Computed properties of Pt2PdCoSi4 (Pm)

This crystal was built from Pt2PdNiSi4 (Pm; itself made from PtSi by substitution) by replacing Ni by Co.

Quantum ESPRESSO relaxed the cell in PBE, with GBRV 1.5 ultrasoft PBE pseudopotentials, cutoffs of 45 Ry for the orbitals and 360 Ry for the density, and Gaussian smearing of 0.1 eV. A copy was also relaxed with the machine-learned potential PET-OMat-S.

Computing times, on virtual CPUs of a shared server
Method | k-points | One run
PBE (Quantum ESPRESSO) | 7×11×7 | 3 min on 8 CPUs
PET-OMat-S | n/a | under 1 s on 1 CPU
One run is the wall time to compute the 8-atom cell from scratch, at fixed geometry with those k-points, plus any analysis of its bands, orbitals and charges, which differs between methods.

The density of states is a broadened average over interpolated bands, and can be 20% or more from the value at the Fermi level itself. The properties listed below are for a state with no moment on Co.

{"space_group": "Pm (No. 6)", "abc_angstrom": [5.459, 3.509, 5.978], "angles": [90, 90.48, 90], "sites": [["Si", "1a", 0.6629, 0, 0.9044], ["Si", "1b", 0.3369, 0.5, 0.0643], ["Si", "1a", 0.2005, 0, 0.5949], ["Si", "1b", 0.8074, 0.5, 0.4294], ["Co", "1b", 0.4969, 0.5, 0.6978], ["Pd", "1a", 0.9981, 0, 0.1927], ["Pt", "1a", 0.5015, 0, 0.3138], ["Pt", "1b", 0.9957, 0.5, 0.8027]]}

At 0 K, PET-OMat-S finds no imaginary vibration in a supercell of 64 atoms.

Property | PBE | PET-OMat-S
Formation energy (eV/atom) | −0.616 | −0.612
Volume per atom (Å³) | 14.32 | 14.35
Bulk modulus (GPa) | n/a | 171
Density of states at E_F (states/eV per atom) | 0.28 | n/a

It has no band gap in PBE.